Relaxed structures: Pt2SSe3

Sheets with different numbers of (100) layers were taken from layered Pt2SSe3, stacked as in the bulk. Indices refer to the conventional cell of the ordered crystal (C2/m). On the hexagonal axes of the simpler crystal in which S and Se aren't told apart, (100) is of the type {0001}. Each sheet stands free in vacuum, and its atoms and in-plane lattice relaxed.

Pt2SSe3 (C2/m), relaxed in PBE+D3(BJ) (GPAW):
{"group": "C2/m", "cell": {"a": 20.218, "b": 3.725, "c": 6.442, "beta": 108.57}, "sites": [["Pt", "4i", 0.1271, 0, 0.1207], ["Pt", "4i", 0.1283, 0.5, 0.6307], ["S", "4i", 0.1888, 0, 0.8554], ["Se", "4i", 0.0579, 0.5, 0.8895], ["Se", "4i", 0.0621, 0, 0.394], ["Se", "4i", 0.1954, 0.5, 0.3582]]}

A sheet of Pt2SSe3 (C2/m), 1 layer, relaxed in PBE+D3(BJ) (GPAW):
12
Lattice="6.3759 0 0 0 3.683 0 0 0 20.372" pbc="T T F"
Se 5.299 1.841 6.386
Se 2.111 0 6.47
Pt 6.333 0 7.76
Pt 3.2 1.841 7.779
S 4.247 0 8.948
Se 1.037 1.841 9.08
Se 2.163 0 11.292
S 5.329 1.841 11.424
Pt 0.001 0 12.593
Pt 3.244 1.841 12.612
Se 1.089 1.841 13.902
Se 4.277 0 13.986

A sheet of Pt2SSe3 (C2/m), 2 layers, relaxed in PBE+D3(BJ) (GPAW):
24
Lattice="6.4072 0 0 0 3.7018 0 0 0 29.9768" pbc="T T F"
Se 2.116 0 6.448
Se 5.32 1.851 6.364
Pt 6.358 0 7.729
Pt 3.211 1.851 7.747
S 4.262 0 8.908
Se 1.038 1.851 9.039
Se 2.169 0 11.192
S 5.349 1.851 11.325
Pt 6.402 0 12.496
Pt 3.254 1.851 12.517
Se 1.089 1.851 13.776
Se 4.294 0 13.858
Se 2.139 0 16.118
Se 5.344 1.851 16.2
Pt 0.03 0 17.481
Pt 3.178 1.851 17.46
S 1.084 1.851 18.652
Se 4.264 0 18.784
Se 5.395 1.851 20.938
S 2.17 0 21.069
Pt 0.075 0 22.247
Pt 3.222 1.851 22.229
Se 4.316 0 23.529
Se 1.112 1.851 23.613
